Crystal record: SrAgZn2In (Imm2)

The starting structure is a calculated one from the Alexandria database (agm005004199).

How was it computed?
We optimised the atoms and lattice with plane-wave r2SCAN in our DFT code, keeping the symmetry. For comparison we relaxed it with PBEsol (our DFT code) and the machine-learned potential SevenNet-0.

Computing times, on virtual CPUs of a shared AMD EPYC server
Method | k-points | One run
r2SCAN (our DFT code) | 9×9×9 | 1.8 min on 1 CPU
r2SCAN (VASP) | 9×9×9 | not given
PBEsol (our DFT code) | 9×9×9 | 54 s on 1 CPU
r2SCAN+SOC (our DFT code) | 9×9×9 | 2.1 min on 2 CPUs
HSE06 (our DFT code) | 9×9×9 | 74 s on 8 CPUs
HISS (our DFT code) | 9×9×9 | 79 s on 8 CPUs
SevenNet-0 | n/a | under 1 s on 1 CPU
One run is the wall time to compute the 5-atom cell from scratch, at fixed geometry with those k-points, plus any analysis of its bands, orbitals and charges, which differs between methods.

The density of states is a broadened average over interpolated bands, and can be 20% or more from the value at the Fermi level itself.

Where are the atoms?
Orthorhombic, Imm2 (No. 44), with a = 4.429 Å, b = 4.441 Å, c = 11.530 Å
Zn 2a (0, 0, 0.3849), 2b (0, 1/2, 0.2559)
Sr 2a (0, 0, 0.9992)
Ag 2a (0, 0, 0.6105)
In 2b (1/2, 0, 0.2526)

What does the calculation predict?
Property | r2SCAN | PBEsol | SevenNet-0
Formation energy (eV/atom) | −0.272 | −0.239 | −0.261
Volume per atom (Å³) | 22.68 | 21.99 | 23.61
Bulk modulus (GPa) | n/a | 57 | 44
Density of states at E_F (states/eV per atom) | 0.49 | 0.53 | n/a
Highest phonon at Γ (cm⁻¹) | n/a | 176 | 146

It has no band gap in r2SCAN. It has none in HSE06 or HISS either.

What is known of its stability?
At 0 K, PBEsol finds no imaginary vibration at the zone centre.